Relaxed structures: Ni3Sn2Sb2

Films of Ni3Sn2Sb2 were cut with (001) or (110) faces. Each has the bulk's composition, and bare surfaces. Indices refer to the conventional cell of the ordered crystal (C2/m). The in-plane lattice was held at the bulk's, and all atoms relaxed.

The (110) surface of Ni3Sn2Sb2 (C2/m), 11.4 Å film, relaxed in PBEsol (VASP):
21
Lattice="5.3009 0 0 -1.6044 6.1721 0 0 0 23.8489" pbc="T T F"
Sb 2.395 5.8 6.575
Sn 3.758 3.236 7.256
Ni 1.067 3.701 7.489
Ni -0.131 1.358 8.198
Sn -0.09 5.676 8.595
Ni 2.591 5.131 9.037
Sb 1.412 2.773 9.743
Sb 3.818 1.168 10.34
Ni 1.101 5.006 11.098
Sn 3.818 4.556 11.217
Ni 0 2.621 11.924
Sn 1.483 0.687 12.632
Ni 4.2 0.236 12.751
Sb 1.483 4.075 13.509
Sb 3.889 2.469 14.106
Ni 2.71 0.112 14.812
Sn 3.787 5.738 15.254
Ni 0.131 3.884 15.65
Ni 4.234 1.541 16.36
Sn 1.542 2.006 16.593
Sb 1.301 5.615 17.274
